Relaxed structures from a DFT study of interstitial W in YOF (R-3m)

They can include metastable forms and reference structures, such as a clean host or a free molecule. Learned potentials proposed many of the starting structures, and made any amorphous part.

A periodic cell (F22O22WY22, charge +4, atomic moments summing to 1.9 μB), relaxed in r2SCAN:
67
Lattice="7.5924 -6.5752 0 -7.5924 -2.1917 6.2998 -1.8981 -7.6711 -6.2998" pbc="T T T"
F 0.074 -8.65 -5.598
Y 1.788 -9.908 -4.801
Y 3.757 -13.194 -4.563
Y -1.901 -9.883 -4.544
O 0.034 -10.917 -4.013
O -1.923 -7.674 -4.026
O 3.799 -10.532 -3.928
O 2.236 -7.877 -3.894
W 3.792 -8.774 -2.857
O -3.829 -6.565 -2.356
O -0.029 -6.519 -2.362
O 0.013 -13.099 -2.32
O -5.698 -9.869 -2.285
O -1.879 -9.876 -2.294
O 2.074 -9.776 -2.184
O 5.518 -9.767 -2.16
O 3.795 -6.762 -2.209
Y -3.792 -10.965 -1.787
Y 0.034 -10.93 -1.763
Y -5.759 -7.697 -1.764
Y -1.919 -7.706 -1.786
Y -0.049 -4.32 -1.733
Y 3.782 -11.209 -1.461
Y 1.676 -7.509 -1.521
Y 5.905 -7.529 -1.5
F -1.827 -12.076 -0.749
F -7.665 -8.719 -0.709
F -0.034 -8.729 -0.714
F 3.783 -8.746 -0.716
F -3.807 -8.645 -0.745
F -1.893 -5.569 -0.655
F 1.89 -5.427 -0.668
F 1.857 -12.111 -0.615
F 0.056 -2.142 -0.649
F -3.808 -10.924 0.47
F -1.98 -14.239 0.74
F -0.046 -10.853 0.691
F -5.771 -7.771 0.747
F -1.86 -7.768 0.742
F 1.861 -7.676 0.721
F 5.69 -7.638 0.734
F -0.003 -4.363 0.666
F 3.877 -4.381 0.713
F -3.802 -4.412 0.751
Y -1.799 -12.084 1.494
Y -3.808 -8.637 1.526
Y -7.691 -8.72 1.695
Y 0.041 -8.734 1.732
Y 1.9 -5.452 1.746
Y 3.795 -8.779 1.771
Y -5.72 -5.473 1.784
Y -1.867 -5.472 1.758
O 1.895 -9.864 2.29
O -3.811 -6.596 2.296
O 0.022 -6.559 2.277
O 3.778 -6.59 2.28
O -7.655 -6.53 2.29
O -1.894 -3.283 2.258
O -2.24 -10.064 2.399
O 0.006 -8.751 3.945
O -5.732 -5.5 4.008
O -1.91 -5.487 3.999
Y -3.8 -6.591 4.529
Y 0.018 -6.528 4.512
Y -5.669 -3.283 4.537
F -3.86 -4.45 5.542
F -1.881 -7.632 5.618

A periodic cell (F22O22WY22, charge +2), relaxed in r2SCAN:
67
Lattice="7.5924 -6.5752 0 -7.5924 -2.1917 6.2998 -1.8981 -7.6711 -6.2998" pbc="T T T"
F 0.004 -8.769 -5.622
Y 1.779 -9.947 -4.691
Y -1.918 -9.868 -4.56
Y 3.791 -13.135 -4.544
O -0.033 -10.981 -4.004
O 3.802 -10.849 -3.956
O -1.899 -7.671 -4.03
O 2 -7.733 -3.965
W 3.798 -8.768 -3.152
O -0.003 -13.137 -2.287
O -5.692 -9.87 -2.307
O -1.883 -9.87 -2.301
O 2 -9.805 -2.347
O 5.596 -9.8 -2.339
O -3.806 -6.629 -2.298
O -0.045 -6.551 -2.306
Y -3.785 -10.966 -1.76
Y 0.024 -10.944 -1.761
Y -1.905 -7.698 -1.761
Y -5.728 -7.693 -1.745
Y -0.025 -4.353 -1.742
Y 3.795 -11.109 -1.614
Y 1.766 -7.592 -1.62
Y 5.817 -7.587 -1.612
F 3.793 -8.76 -0.877
F -5.659 -12.058 -0.707
F 1.886 -12.051 -0.678
F -1.9 -12.029 -0.697
F -7.581 -8.768 -0.674
F -3.797 -8.808 -0.697
F -0.007 -8.782 -0.689
F -1.898 -5.483 -0.683
F 1.891 -5.464 -0.694
F 0 -2.19 -0.681
F -1.888 -14.261 0.689
F 0.009 -10.945 0.686
F -5.692 -7.666 0.68
F -1.883 -7.674 0.675
F 1.903 -7.696 0.694
F 5.661 -7.668 0.703
F -0.008 -4.382 0.671
F 3.803 -4.401 0.675
F -3.794 -4.341 0.693
F -3.791 -10.965 0.87
Y -1.764 -12.134 1.616
Y -3.793 -8.616 1.61
Y -7.566 -8.797 1.739
Y -1.862 -5.457 1.742
Y 1.885 -5.497 1.74
Y -0.022 -8.782 1.757
Y 3.788 -8.759 1.757
Y -5.686 -5.451 1.758
O -1.998 -9.92 2.343
O 1.886 -9.855 2.297
O -7.546 -6.599 2.303
O 0.005 -6.589 2.284
O 3.788 -6.567 2.292
O -3.784 -6.521 2.294
O -1.899 -3.281 2.305
O -3.799 -8.878 3.952
O 0.036 -8.743 4.001
O -5.69 -5.48 4.026
O -1.887 -5.487 4.005
Y -3.788 -6.592 4.54
Y 0.016 -6.557 4.557
Y -5.673 -3.283 4.556
F -1.903 -7.653 5.621

A periodic cell (F22O22WY22), relaxed in r2SCAN:
67
Lattice="7.5924 -6.5752 0 -7.5924 -2.1917 6.2998 -1.8981 -7.6711 -6.2998" pbc="T T T"
F -0.001 -8.739 -5.641
Y 1.88 -9.89 -4.746
Y -1.886 -9.849 -4.572
Y 3.81 -13.096 -4.523
O 0 -10.955 -4.032
O 3.804 -10.862 -3.977
O 1.972 -7.719 -3.985
O -1.857 -7.644 -3.994
W 3.797 -8.766 -3.15
O 0.018 -13.141 -2.319
O -1.877 -9.858 -2.324
O 1.981 -9.818 -2.322
O 5.623 -9.815 -2.317
O -3.79 -6.571 -2.295
O 0.004 -6.551 -2.277
O -5.696 -9.87 -2.225
Y -3.774 -10.97 -1.832
Y 0.052 -10.932 -1.793
Y -1.882 -7.667 -1.759
Y -0.048 -4.362 -1.768
Y -5.704 -7.662 -1.742
Y 3.796 -10.997 -1.573
Y 1.863 -7.647 -1.563
Y 5.714 -7.643 -1.556
F -1.808 -12.072 -0.771
F 1.867 -12.055 -0.678
F -0.015 -8.794 -0.69
F -7.6 -8.743 -0.688
F -3.769 -8.702 -0.749
F -1.888 -5.478 -0.666
F 1.925 -5.462 -0.669
F 0.005 -2.218 -0.663
F 3.804 -8.711 -0.332
F -3.801 -11.001 0.329
F -1.921 -14.266 0.666
F 0.016 -10.931 0.683
F -5.704 -7.675 0.663
F -1.863 -7.673 0.676
F -3.821 -4.442 0.744
F 0.011 -4.407 0.681
F 3.823 -4.419 0.693
F 1.806 -7.656 0.769
F 5.779 -7.581 0.764
Y -1.86 -12.079 1.56
Y -3.794 -8.732 1.569
Y -1.886 -5.488 1.737
Y 1.89 -5.482 1.74
Y -7.542 -8.788 1.764
Y -0.05 -8.795 1.789
Y 3.775 -8.758 1.828
Y -5.708 -5.483 1.755
O -1.894 -3.281 2.221
O -1.977 -9.909 2.321
O 1.879 -9.868 2.321
O -7.593 -6.599 2.274
O -3.801 -6.579 2.289
O -0.016 -6.584 2.316
O 3.803 -6.571 2.305
O -3.801 -8.862 3.974
O 0.003 -8.77 4.028
O -5.732 -5.508 3.992
O -1.904 -5.485 3.99
Y -3.808 -6.631 4.519
Y 0.01 -6.573 4.557
Y -5.703 -3.302 4.568
F -3.875 -4.472 5.534
F -1.922 -7.635 5.603

A periodic cell (F22O22WY22, charge +6), relaxed in r2SCAN:
67
Lattice="7.5924 -6.5752 0 -7.5924 -2.1917 6.2998 -1.8981 -7.6711 -6.2998" pbc="T T T"
F 0.001 -8.649 -5.646
Y 1.72 -9.905 -5.032
Y 3.747 -13.126 -4.508
Y -1.89 -9.87 -4.511
O 3.723 -10.408 -4.115
O 0.123 -10.853 -3.953
O -1.894 -7.61 -3.994
W 3.792 -8.772 -3.085
O 0.056 -6.545 -2.372
O -0.036 -13.096 -2.315
O -1.881 -9.846 -2.3
O 5.315 -9.657 -2.297
O -3.804 -6.409 -2.326
O -5.741 -9.838 -2.23
O 2.389 -9.59 -2.055
O 3.798 -7.168 -2.025
Y -3.807 -10.954 -1.856
Y -1.893 -7.653 -1.812
Y -5.787 -7.64 -1.772
Y -0.037 -10.956 -1.744
Y 0.035 -4.376 -1.704
Y 1.662 -7.522 -1.387
Y 5.876 -7.602 -1.256
Y 3.815 -11.155 -1.215
F -3.813 -8.579 -0.92
F -1.865 -12.072 -0.825
F 0.006 -8.796 -0.721
F -7.72 -8.721 -0.723
F -1.798 -5.452 -0.661
F 1.95 -5.439 -0.689
F 1.811 -11.996 -0.63
F 0.004 -2.263 -0.636
F 4.164 -9.029 -0.263
F -3.894 -10.865 0.329
F -1.852 -7.728 0.646
F -2.03 -14.235 0.693
F -0.077 -10.873 0.705
F -5.815 -7.712 0.683
F 0.087 -4.387 0.735
F 3.853 -4.367 0.687
F 1.893 -7.672 0.778
F 5.79 -7.544 0.909
F -3.819 -4.645 0.948
Y -3.831 -8.598 1.248
Y -1.774 -12.122 1.354
Y 0.023 -8.754 1.748
Y -7.724 -8.705 1.672
Y -5.745 -5.499 1.821
Y -1.832 -5.499 1.78
Y 1.903 -5.445 1.78
Y 3.779 -8.749 1.853
O -2.404 -10.07 2.214
O -1.88 -3.295 2.238
O -5.274 -10.101 2.298
O 1.86 -9.873 2.294
O 0.028 -6.613 2.29
O -7.726 -6.532 2.329
O 3.789 -6.536 2.317
O -3.831 -6.784 2.372
O -0.117 -8.841 3.956
O -5.74 -5.516 4.002
O -1.92 -5.501 3.982
Y -3.784 -6.571 4.532
Y -0.024 -6.584 4.503
Y -5.724 -3.264 4.512
F -3.893 -4.455 5.403
F -1.976 -7.665 5.598

A periodic cell (F22O22WY22, charge +1, atomic moments summing to 1 μB), relaxed in r2SCAN:
67
Lattice="7.5924 -6.5752 0 -7.5924 -2.1917 6.2998 -1.8981 -7.6711 -6.2998" pbc="T T T"
F -0.001 -8.746 -5.634
Y 1.825 -9.918 -4.729
Y -1.9 -9.857 -4.559
Y 3.804 -13.113 -4.536
O -0.005 -10.96 -4.014
O 3.802 -10.831 -3.99
O -1.868 -7.653 -4
O 2.006 -7.737 -3.997
W 3.797 -8.767 -3.153
O 0.013 -13.14 -2.312
O -5.694 -9.873 -2.258
O -1.883 -9.865 -2.305
O 2.012 -9.798 -2.308
O 5.588 -9.797 -2.306
O -3.797 -6.583 -2.308
O -0.003 -6.551 -2.292
Y -3.784 -10.964 -1.779
Y 0.042 -10.937 -1.776
Y -5.715 -7.68 -1.754
Y -1.889 -7.679 -1.761
Y -0.039 -4.354 -1.753
Y 3.795 -11.058 -1.586
Y 1.813 -7.617 -1.58
Y 5.771 -7.615 -1.574
F -1.822 -12.066 -0.743
F 1.872 -12.057 -0.681
F -7.595 -8.752 -0.688
F -0.016 -8.789 -0.691
F -3.781 -8.713 -0.734
F -1.886 -5.483 -0.677
F 1.914 -5.456 -0.679
F 0.005 -2.211 -0.669
F 3.807 -8.737 -0.472
F -3.804 -10.984 0.467
F -1.91 -14.271 0.676
F 0.017 -10.936 0.687
F -5.705 -7.668 0.674
F -1.869 -7.669 0.679
F 1.822 -7.661 0.74
F 5.757 -7.6 0.745
F -3.809 -4.435 0.73
F 0.006 -4.399 0.683
F 3.817 -4.415 0.691
Y -1.811 -12.109 1.577
Y -3.793 -8.669 1.582
Y -1.875 -5.47 1.75
Y 1.887 -5.489 1.742
Y -7.551 -8.795 1.751
Y -0.04 -8.788 1.773
Y 3.787 -8.762 1.775
Y -5.7 -5.471 1.757
O -2.009 -9.928 2.306
O 1.886 -9.861 2.302
O -7.587 -6.598 2.289
O -3.794 -6.567 2.303
O -0.01 -6.585 2.309
O 3.799 -6.576 2.29
O -1.896 -3.278 2.254
O -3.8 -8.895 3.985
O 0.008 -8.765 4.01
O -5.722 -5.498 3.998
O -1.899 -5.479 4.006
Y -3.802 -6.614 4.532
Y 0.014 -6.565 4.554
Y -5.69 -3.293 4.556
F -1.917 -7.64 5.606
F -3.855 -4.454 5.553

A periodic cell (F22O22WY22, charge +3, atomic moments summing to 1 μB), relaxed in r2SCAN:
67
Lattice="7.5924 -6.5752 0 -7.5924 -2.1917 6.2998 -1.8981 -7.6711 -6.2998" pbc="T T T"
F -0.007 -8.757 -5.613
Y 1.715 -9.969 -4.728
Y 3.776 -13.132 -4.528
Y -1.932 -9.862 -4.542
O -0.04 -10.976 -3.995
O 2.025 -7.762 -3.956
O -1.913 -7.66 -4.021
O 3.778 -10.79 -3.947
W 3.788 -8.758 -3.144
O 2.022 -9.777 -2.359
O -0.013 -13.123 -2.278
O -5.701 -9.86 -2.294
O -1.889 -9.862 -2.291
O 5.554 -9.756 -2.332
O -3.812 -6.607 -2.289
O -0.042 -6.544 -2.305
Y -3.793 -10.955 -1.755
Y -1.913 -7.692 -1.754
Y 0.008 -10.94 -1.746
Y -5.74 -7.683 -1.735
Y -0.02 -4.346 -1.726
Y 3.782 -11.114 -1.583
Y 1.738 -7.578 -1.592
Y 5.861 -7.549 -1.558
F 3.781 -8.751 -0.888
F -5.669 -12.053 -0.7
F -1.907 -12.018 -0.688
F 1.871 -12.029 -0.666
F -7.598 -8.758 -0.664
F -3.805 -8.794 -0.691
F -0.005 -8.779 -0.683
F -1.9 -5.469 -0.684
F 1.889 -5.458 -0.695
F -0.009 -2.185 -0.672
F -1.906 -14.249 0.708
F -0.01 -10.929 0.699
F -5.707 -7.661 0.698
F -1.886 -7.678 0.681
F 1.894 -7.69 0.702
F 5.652 -7.659 0.715
F -0.01 -4.375 0.68
F 3.797 -4.395 0.684
F -3.802 -4.333 0.704
F -3.795 -10.955 0.893
Y -1.753 -12.13 1.606
Y -3.797 -8.591 1.596
Y -7.588 -8.787 1.739
Y -0.023 -8.768 1.761
Y 3.778 -8.754 1.775
Y 1.875 -5.5 1.752
Y -5.695 -5.439 1.77
Y -1.867 -5.449 1.751
O 1.873 -9.844 2.307
O -7.566 -6.589 2.319
O -0.002 -6.585 2.293
O 3.782 -6.56 2.303
O -3.795 -6.523 2.303
O -1.906 -3.273 2.312
O -2.039 -9.931 2.372
O -3.794 -8.915 3.958
O 0.024 -8.733 4.01
O -5.696 -5.473 4.036
O -1.897 -5.478 4.014
Y -3.792 -6.577 4.541
Y 0.01 -6.537 4.563
Y -5.675 -3.271 4.558
F -1.916 -7.644 5.632

A periodic cell (F22O22WY22, charge +5, atomic moments summing to 0.9 μB), relaxed in r2SCAN:
67
Lattice="7.5924 -6.5752 0 -7.5924 -2.1917 6.2998 -1.8981 -7.6711 -6.2998" pbc="T T T"
F -0.013 -8.685 -5.662
Y 1.689 -9.901 -4.923
Y 3.776 -13.161 -4.559
Y -1.908 -9.885 -4.525
O 3.786 -10.363 -4.195
O 0.048 -10.91 -3.994
O 2.185 -7.853 -4.009
O -1.879 -7.642 -4.024
W 3.794 -8.769 -3.146
O -3.795 -6.395 -2.388
O -0.017 -13.104 -2.318
O -1.878 -9.847 -2.303
O 5.41 -9.684 -2.292
O 0.037 -6.56 -2.333
O -5.706 -9.843 -2.23
O 2.226 -9.673 -2.222
O 3.808 -7.169 -2.104
Y -3.786 -10.957 -1.842
Y 0.005 -10.943 -1.772
Y -5.751 -7.632 -1.786
Y -1.901 -7.639 -1.822
Y 0.029 -4.383 -1.712
Y 1.675 -7.596 -1.432
Y 5.91 -7.628 -1.381
Y 3.804 -11.091 -1.315
F -3.795 -8.527 -0.879
F -1.834 -12.054 -0.779
F 1.847 -12.025 -0.655
F -0.017 -8.812 -0.698
F -7.66 -8.717 -0.703
F -1.832 -5.461 -0.676
F 1.982 -5.481 -0.707
F 0.018 -2.27 -0.642
F 3.907 -8.97 -0.34
F -3.892 -10.76 0.337
F -1.982 -14.244 0.704
F 0.017 -10.909 0.691
F -5.758 -7.693 0.676
F -1.846 -7.705 0.655
F 0.069 -4.43 0.699
F 3.869 -4.364 0.714
F 1.839 -7.674 0.771
F 5.767 -7.597 0.815
F -3.797 -4.624 0.879
Y -3.803 -8.639 1.316
Y -1.675 -12.126 1.422
Y -7.625 -8.762 1.706
Y -0.001 -8.781 1.767
Y 3.788 -8.769 1.837
Y -5.691 -5.513 1.818
Y -1.839 -5.519 1.782
Y 1.896 -5.48 1.766
O -2.224 -10.054 2.229
O -1.884 -3.309 2.226
O 1.881 -9.88 2.298
O -7.631 -6.586 2.326
O 0.021 -6.621 2.311
O 3.801 -6.565 2.288
O -3.796 -6.757 2.384
O -0.044 -8.813 3.988
O -5.711 -5.509 4.02
O -1.9 -5.49 4.007
Y 0.006 -6.574 4.528
Y -5.683 -3.266 4.52
Y -3.775 -6.566 4.554
F -3.865 -4.456 5.481
F -1.966 -7.689 5.581

A periodic cell (F22O22WY22, charge +6), relaxed in r2SCAN:
67
Lattice="7.5924 -6.5752 0 -7.5924 -2.1917 6.2998 -1.8981 -7.6711 -6.2998" pbc="T T T"
F 0.042 -8.603 -5.645
Y 1.805 -9.857 -4.461
Y 3.514 -13.03 -4.384
O -0.694 -10.737 -3.989
O 3.731 -10.965 -3.947
O 1.899 -7.74 -3.913
O -2.225 -8.34 -3.771
W -2.431 -10.345 -3.612
O -4.55 -10.04 -2.802
O 0.05 -13.112 -2.307
O 1.752 -10.019 -2.29
O -0.127 -6.738 -2.314
O 3.718 -6.691 -2.275
O -3.788 -6.617 -2.257
O 5.664 -10.012 -2.237
Y 5.468 -7.882 -1.895
O -1.991 -10.025 -1.78
Y 3.761 -11.023 -1.656
Y 1.799 -7.79 -1.668
Y -5.59 -7.722 -1.709
Y -0.045 -4.543 -1.693
Y -1.965 -7.747 -1.575
Y 0.037 -11.083 -1.461
Y -3.791 -11.273 -1.18
F -7.32 -8.98 -1.053
F 0.267 -2.507 -0.771
F -5.79 -12.075 -0.673
F 3.712 -8.864 -0.691
F -2.003 -5.618 -0.681
F 1.865 -5.648 -0.684
F 1.964 -12.151 -0.603
F -0.003 -8.851 -0.578
F -3.953 -8.895 -0.527
F -1.832 -12.359 -0.446
F 5.333 -6.555 0.007
Y -0.214 -0.786 0.366
F -0.028 -4.823 0.614
F -1.902 -14.968 0.727
F -1.909 -7.813 0.719
F 1.851 -7.733 0.745
F 0.084 -11.057 0.802
F -5.686 -7.707 0.786
F -3.674 -4.409 0.853
F 3.533 -4.344 0.897
F -3.847 -11.054 0.965
O -1.487 -2.497 1.107
Y 3.786 -8.753 1.612
Y -1.865 -5.721 1.57
Y 0.007 -8.905 1.746
Y -1.875 -12.156 1.848
Y -3.807 -8.809 1.792
Y -7.407 -8.748 1.84
Y -5.612 -5.575 1.771
Y 1.751 -5.63 1.755
O -1.879 -9.96 2.292
O -7.604 -6.659 2.312
O 1.976 -9.858 2.396
O 3.699 -6.663 2.364
O -0.057 -6.832 2.469
O -3.655 -6.628 2.452
O -1.028 -4.395 3.176
O -5.677 -5.664 3.96
O -0.105 -8.954 4.462
Y -5.662 -3.545 4.494
Y 0.207 -6.674 4.604
Y -3.981 -6.807 4.673
F -1.926 -6.08 5.112

A periodic cell (F22O22WY22, charge +5, atomic moments summing to 0.9 μB), relaxed in r2SCAN:
67
Lattice="7.5924 -6.5752 0 -7.5924 -2.1917 6.2998 -1.8981 -7.6711 -6.2998" pbc="T T T"
F 1.945 -11.976 -5.555
F -0.03 -8.808 -5.616
Y 1.888 -9.841 -4.571
Y 3.738 -13.138 -4.539
Y -1.926 -9.912 -4.495
O 0.023 -10.935 -4.003
O 3.826 -10.91 -4.036
O -1.962 -7.691 -3.934
O 0.406 -6.312 -2.465
O 1.918 -9.703 -2.374
O -1.914 -9.867 -2.281
O 5.838 -9.944 -2.339
O -5.665 -9.818 -2.275
O -3.801 -6.528 -2.288
O 0.001 -13.117 -2.235
Y -0.022 -10.91 -1.777
Y 3.837 -10.903 -1.834
Y -5.687 -7.623 -1.767
Y -3.793 -10.976 -1.74
Y 5.862 -7.755 -1.684
Y -1.978 -7.695 -1.729
Y 1.901 -7.736 -1.452
Y -0.075 -4.387 -1.403
F 1.913 -11.859 -0.842
F 3.897 -8.633 -0.801
F -1.896 -12.04 -0.657
F -7.564 -8.765 -0.734
F -3.722 -8.785 -0.745
F -0.053 -8.617 -0.734
F -1.83 -5.598 -0.687
F 0.125 -2.218 -0.743
F 1.853 -5.532 -0.418
F -2.009 -14.284 0.622
F -5.425 -7.451 0.566
F -3.706 -4.3 0.579
F -3.802 -10.981 0.694
F -0.001 -10.848 0.669
F -1.866 -7.672 0.727
F 5.779 -7.736 0.7
F 1.927 -7.813 0.774
F -0.083 -4.351 0.805
Y -7.929 -8.944 1.439
Y -5.627 -5.158 1.35
Y -3.532 -8.895 1.486
Y -1.861 -12.092 1.701
Y 0.027 -8.723 1.808
Y 3.88 -8.722 1.78
Y -1.916 -5.492 1.787
Y 1.9 -5.457 1.824
O -5.762 -9.433 1.957
O -7.314 -6.772 1.95
O -3.968 -6.612 2.267
O -0.008 -6.557 2.303
O 3.798 -6.555 2.28
O -1.914 -3.332 2.341
O -1.875 -9.906 2.375
O 1.949 -9.876 2.364
W -5.707 -7.614 2.752
O -4.261 -8.514 3.842
O -5.733 -5.997 3.912
O 0.05 -8.748 4.043
O -1.922 -5.516 4.03
Y 0.013 -6.527 4.541
Y -5.631 -3.208 4.558
Y -3.679 -6.529 4.784
F -2.024 -7.831 5.566
F -3.894 -4.391 5.563

A periodic cell (F22O22WY22, charge +4, atomic moments summing to 1.9 μB), relaxed in r2SCAN:
67
Lattice="7.5924 -6.5752 0 -7.5924 -2.1917 6.2998 -1.8981 -7.6711 -6.2998" pbc="T T T"
F 0.01 -8.754 -5.619
Y 1.728 -9.974 -4.762
Y 3.782 -13.158 -4.543
Y -1.917 -9.874 -4.549
O -0.009 -10.968 -3.989
O 2.092 -7.786 -3.964
O -1.9 -7.667 -4.027
O 3.801 -10.739 -3.948
W 3.798 -8.766 -3.145
O 3.794 -6.793 -2.354
O -0.007 -13.132 -2.289
O -5.695 -9.871 -2.299
O -1.882 -9.874 -2.296
O 2.098 -9.749 -2.347
O 5.501 -9.748 -2.338
O -3.808 -6.609 -2.302
O -0.02 -6.556 -2.318
Y -3.789 -10.962 -1.767
Y 0.006 -10.956 -1.755
Y -5.746 -7.701 -1.754
Y -1.902 -7.708 -1.774
Y 0.002 -4.354 -1.727
Y 1.72 -7.56 -1.55
Y 3.795 -11.173 -1.539
Y 5.868 -7.558 -1.542
F 3.793 -8.757 -0.853
F -5.677 -12.073 -0.722
F -1.882 -12.037 -0.71
F 1.871 -12.034 -0.674
F -7.606 -8.766 -0.678
F -3.8 -8.781 -0.713
F 0.009 -8.796 -0.702
F -1.875 -5.474 -0.695
F 1.916 -5.459 -0.705
F -0.008 -2.204 -0.686
F -1.915 -14.266 0.698
F -0.006 -10.93 0.699
F -5.714 -7.675 0.694
F -1.868 -7.693 0.671
F 1.887 -7.688 0.705
F 5.677 -7.654 0.717
F -3.79 -4.368 0.71
F 0.018 -4.384 0.674
F 3.823 -4.398 0.684
F -3.793 -10.97 0.84
Y -1.72 -12.164 1.546
Y -3.792 -8.557 1.538
Y -7.592 -8.797 1.724
Y -0.003 -8.77 1.752
Y 3.793 -8.765 1.767
Y 1.888 -5.497 1.754
Y -5.689 -5.443 1.771
Y -1.844 -5.45 1.752
O -2.096 -9.978 2.343
O 1.884 -9.851 2.292
O -7.573 -6.594 2.314
O 0.01 -6.594 2.284
O 3.791 -6.572 2.291
O -3.781 -6.543 2.298
O -1.893 -3.279 2.297
O 0.012 -8.757 3.986
O -5.691 -5.483 4.022
O -1.89 -5.482 4.007
Y -3.779 -6.566 4.539
Y 0.013 -6.556 4.542
Y -5.672 -3.276 4.545
F -1.923 -7.656 5.611

A periodic cell (F22O22WY22, charge +3, atomic moments summing to 1 μB), relaxed in r2SCAN:
67
Lattice="7.5924 -6.5752 0 -7.5924 -2.1917 6.2998 -1.8981 -7.6711 -6.2998" pbc="T T T"
F 0.009 -8.724 -5.635
Y 1.736 -9.952 -4.767
Y 3.777 -13.132 -4.56
Y -1.926 -9.862 -4.561
O -0.023 -10.957 -4.027
O 3.769 -10.732 -3.968
O 2.086 -7.792 -3.998
O -1.913 -7.658 -4.048
W 3.794 -8.747 -3.093
O 2.019 -9.767 -2.351
O 0.006 -13.114 -2.323
O -5.696 -9.857 -2.306
O -1.885 -9.855 -2.306
O 5.561 -9.752 -2.322
O -3.809 -6.585 -2.334
O -0.028 -6.537 -2.35
Y -3.785 -10.95 -1.751
Y 0.019 -10.93 -1.775
Y -5.735 -7.674 -1.766
Y -1.91 -7.682 -1.785
Y -0.026 -4.335 -1.757
Y 3.787 -11.117 -1.593
Y 1.737 -7.564 -1.601
Y 5.878 -7.535 -1.573
F 3.786 -8.739 -0.895
F -5.709 -12.076 -0.741
F -1.847 -12.042 -0.736
F 1.872 -12.037 -0.68
F -0.009 -8.756 -0.707
F -7.61 -8.735 -0.7
F -3.807 -8.727 -0.731
F -1.894 -5.483 -0.705
F 1.885 -5.443 -0.712
F 0.008 -2.169 -0.69
F -1.923 -14.24 0.697
F -3.755 -10.958 0.669
F -0.015 -10.9 0.681
F -5.722 -7.672 0.691
F -1.874 -7.682 0.665
F 1.894 -7.682 0.681
F 5.661 -7.648 0.689
F -0.009 -4.365 0.655
F 3.817 -4.395 0.664
F -3.798 -4.334 0.684
Y -1.783 -12.099 1.566
Y -3.79 -8.591 1.562
Y -7.609 -8.763 1.703
Y -0.008 -8.752 1.73
Y 1.886 -5.485 1.724
Y -5.705 -5.44 1.743
Y -1.864 -5.438 1.732
Y 3.792 -8.754 1.759
O -2.077 -9.937 2.349
O 1.884 -9.838 2.281
O -7.59 -6.569 2.284
O 0.006 -6.571 2.267
O 3.791 -6.564 2.274
O -3.795 -6.523 2.273
O -1.9 -3.265 2.288
O -3.795 -8.9 3.958
O 0.027 -8.729 3.971
O -5.706 -5.474 3.997
O -1.896 -5.468 3.994
Y -3.793 -6.574 4.512
Y 0.019 -6.522 4.529
Y -5.672 -3.271 4.531
F -1.901 -7.634 5.602

A periodic cell (F22O22WY22, charge +5, atomic moments summing to 1 μB), relaxed in r2SCAN:
67
Lattice="7.5924 -6.5752 0 -7.5924 -2.1917 6.2998 -1.8981 -7.6711 -6.2998" pbc="T T T"
F 0.217 -8.766 -5.771
Y 1.842 -9.957 -4.452
Y 3.532 -13.185 -4.363
Y 0.2 -6.645 -4.335
O -0.374 -10.96 -3.961
W -2.091 -10.237 -4.002
O 3.704 -11.086 -3.91
O -1.637 -8.278 -3.845
O 1.929 -7.84 -3.847
O 0.034 -13.212 -2.268
O 1.803 -10.08 -2.217
O 5.626 -10.099 -2.218
O -5.639 -10.024 -2.223
O -3.766 -6.773 -2.214
O 3.739 -6.771 -2.185
O -0.02 -6.716 -2.165
O -1.987 -10.044 -2.089
Y 5.522 -7.966 -1.777
Y 3.754 -11.131 -1.622
Y 1.848 -7.876 -1.584
Y -5.689 -7.842 -1.626
Y -1.87 -7.792 -1.553
Y -0.03 -4.521 -1.641
Y 0.03 -11.125 -1.5
Y -3.891 -11.083 -1.394
F 0.085 -2.347 -0.876
F -1.983 -12.346 -0.55
F 1.915 -12.241 -0.576
F -3.812 -8.944 -0.555
F -0.033 -8.943 -0.564
F 3.762 -8.931 -0.591
F -1.894 -5.669 -0.569
F 1.818 -5.626 -0.553
F -7.666 -8.766 -0.536
F 5.646 -5.943 -0.371
Y 0.009 -0.476 0.247
F -0.035 -11.15 0.766
F -1.891 -7.866 0.78
F -5.65 -7.845 0.818
F 1.875 -7.824 0.804
F -3.71 -4.513 0.805
F -0.134 -4.298 0.823
F -3.851 -11.13 0.858
F 3.647 -4.489 0.88
F -1.969 -14.737 0.983
O -1.572 -1.697 1.11
Y -1.93 -5.717 1.7
Y -1.916 -12.26 1.844
Y 0.005 -8.958 1.836
Y -3.781 -8.919 1.845
Y -5.663 -5.667 1.785
Y 1.825 -5.672 1.77
Y -3.745 -2.331 1.783
O 1.914 -10.04 2.308
O -1.889 -10.058 2.379
O -7.591 -6.71 2.378
O -3.728 -6.736 2.431
O -0.046 -6.715 2.391
O 3.709 -6.749 2.38
O -1.738 -3.674 2.683
O -5.659 -5.734 4.036
O 0.032 -8.896 4.25
F -1.919 -5.811 4.26
Y -5.515 -3.599 4.446
Y 0.139 -6.649 4.562
Y -3.917 -6.854 4.691
F -3.741 -4.66 5.635
